Relaxed structures: Ba3ZnN2O

In Ba3ZnN2O, one N atom in 8 was replaced by Si, Ge or Se. All runs used one cell of 28 atoms, in which the atoms and the lattice relaxed.

Si substituting for N in Ba3ZnN2O (P4/mmm), 1 in 8, spin-polarized, relaxed in r2SCAN:
{"group": "I4mm", "cell": {"a": 8.29, "c": 18.894}, "sites": [["Ba", "2a", 0, 0, 0.5005], ["Ba", "2a", 0, 0, 0.9904], ["Ba", "4b", 0, 0.5, 0.4984], ["Ba", "8c", 0.2343, 0.2343, 0.6363], ["Ba", "8c", 0.2493, 0.2493, 0.3588], ["N", "2a", 0, 0, 0.3724], ["N", "2a", 0, 0, 0.6615], ["N", "2a", 0, 0, 0.8537], ["N", "4b", 0, 0.5, 0.1447], ["N", "4b", 0, 0.5, 0.3404], ["O", "8c", 0.249, 0.249, 0.4977], ["Si", "2a", 0, 0, 0.1625], ["Zn", "2a", 0, 0, 0.2771], ["Zn", "2a", 0, 0, 0.7575], ["Zn", "4b", 0, 0.5, 0.2431]]}

Si substituting for N in Ba3ZnN2O (P4/mmm), 1 in 8, spin-polarized, relaxed in PBEsol:
{"group": "I4mm", "cell": {"a": 8.165, "c": 18.758}, "sites": [["Ba", "2a", 0, 0, 0.502], ["Ba", "2a", 0, 0, 0.9915], ["Ba", "4b", 0, 0.5, 0.4988], ["Ba", "8c", 0.2348, 0.2348, 0.6364], ["Ba", "8c", 0.249, 0.249, 0.3591], ["N", "2a", 0, 0, 0.3744], ["N", "2a", 0, 0, 0.6622], ["N", "2a", 0, 0, 0.8555], ["N", "4b", 0, 0.5, 0.1418], ["N", "4b", 0, 0.5, 0.3387], ["O", "8c", 0.2495, 0.2495, 0.4979], ["Si", "2a", 0, 0, 0.1631], ["Zn", "2a", 0, 0, 0.2781], ["Zn", "2a", 0, 0, 0.7586], ["Zn", "4b", 0, 0.5, 0.241]]}

Ge substituting for N in Ba3ZnN2O (P4/mmm), 1 in 8, spin-polarized, relaxed in r2SCAN:
{"group": "I4mm", "cell": {"a": 8.292, "c": 18.915}, "sites": [["Ba", "2a", 0, 0, 0.5005], ["Ba", "2a", 0, 0, 0.9901], ["Ba", "4b", 0, 0.5, 0.4985], ["Ba", "8c", 0.2338, 0.2338, 0.6362], ["Ba", "8c", 0.2493, 0.2493, 0.359], ["Ge", "2a", 0, 0, 0.1612], ["N", "2a", 0, 0, 0.3729], ["N", "2a", 0, 0, 0.6618], ["N", "2a", 0, 0, 0.8538], ["N", "4b", 0, 0.5, 0.1446], ["N", "4b", 0, 0.5, 0.3402], ["O", "8c", 0.249, 0.249, 0.4978], ["Zn", "2a", 0, 0, 0.2777], ["Zn", "2a", 0, 0, 0.7577], ["Zn", "4b", 0, 0.5, 0.243]]}

Ge substituting for N in Ba3ZnN2O (P4/mmm), 1 in 8, spin-polarized, relaxed in PBEsol:
{"group": "I4mm", "cell": {"a": 8.169, "c": 18.778}, "sites": [["Ba", "2a", 0, 0, 0.502], ["Ba", "2a", 0, 0, 0.9911], ["Ba", "4b", 0, 0.5, 0.499], ["Ba", "8c", 0.2341, 0.2341, 0.6363], ["Ba", "8c", 0.2491, 0.2491, 0.3592], ["Ge", "2a", 0, 0, 0.1617], ["N", "2a", 0, 0, 0.3749], ["N", "2a", 0, 0, 0.6624], ["N", "2a", 0, 0, 0.8555], ["N", "4b", 0, 0.5, 0.1418], ["N", "4b", 0, 0.5, 0.3386], ["O", "8c", 0.2494, 0.2494, 0.498], ["Zn", "2a", 0, 0, 0.2788], ["Zn", "2a", 0, 0, 0.7588], ["Zn", "4b", 0, 0.5, 0.241]]}

Se substituting for N in Ba3ZnN2O (P4/mmm), 1 in 8, relaxed in r2SCAN:
{"group": "I4mm", "cell": {"a": 8.328, "c": 18.668}, "sites": [["Ba", "2a", 0, 0, 0.4992], ["Ba", "2a", 0, 0, 0.9868], ["Ba", "4b", 0, 0.5, 0.4989], ["Ba", "8c", 0.2341, 0.2341, 0.6376], ["Ba", "8c", 0.2491, 0.2491, 0.8597], ["N", "2a", 0, 0, 0.3648], ["N", "2a", 0, 0, 0.6543], ["N", "2a", 0, 0, 0.8498], ["N", "4b", 0, 0.5, 0.1493], ["N", "4b", 0, 0.5, 0.3469], ["O", "8c", 0.2489, 0.2489, 0.4986], ["Se", "2a", 0, 0, 0.1517], ["Zn", "2a", 0, 0, 0.2704], ["Zn", "2a", 0, 0, 0.7523], ["Zn", "4b", 0, 0.5, 0.2482]]}

Se substituting for N in Ba3ZnN2O (P4/mmm), 1 in 8, relaxed in PBEsol:
{"group": "I4mm", "cell": {"a": 8.231, "c": 18.485}, "sites": [["Ba", "2a", 0, 0, 0.4999], ["Ba", "2a", 0, 0, 0.987], ["Ba", "4b", 0, 0.5, 0.4989], ["Ba", "8c", 0.2344, 0.2344, 0.6374], ["Ba", "8c", 0.2492, 0.2492, 0.8599], ["N", "2a", 0, 0, 0.3657], ["N", "2a", 0, 0, 0.6535], ["N", "2a", 0, 0, 0.8505], ["N", "4b", 0, 0.5, 0.1484], ["N", "4b", 0, 0.5, 0.3477], ["O", "8c", 0.2491, 0.2491, 0.4987], ["Se", "2a", 0, 0, 0.1508], ["Zn", "2a", 0, 0, 0.2704], ["Zn", "2a", 0, 0, 0.7522], ["Zn", "4b", 0, 0.5, 0.2481]]}
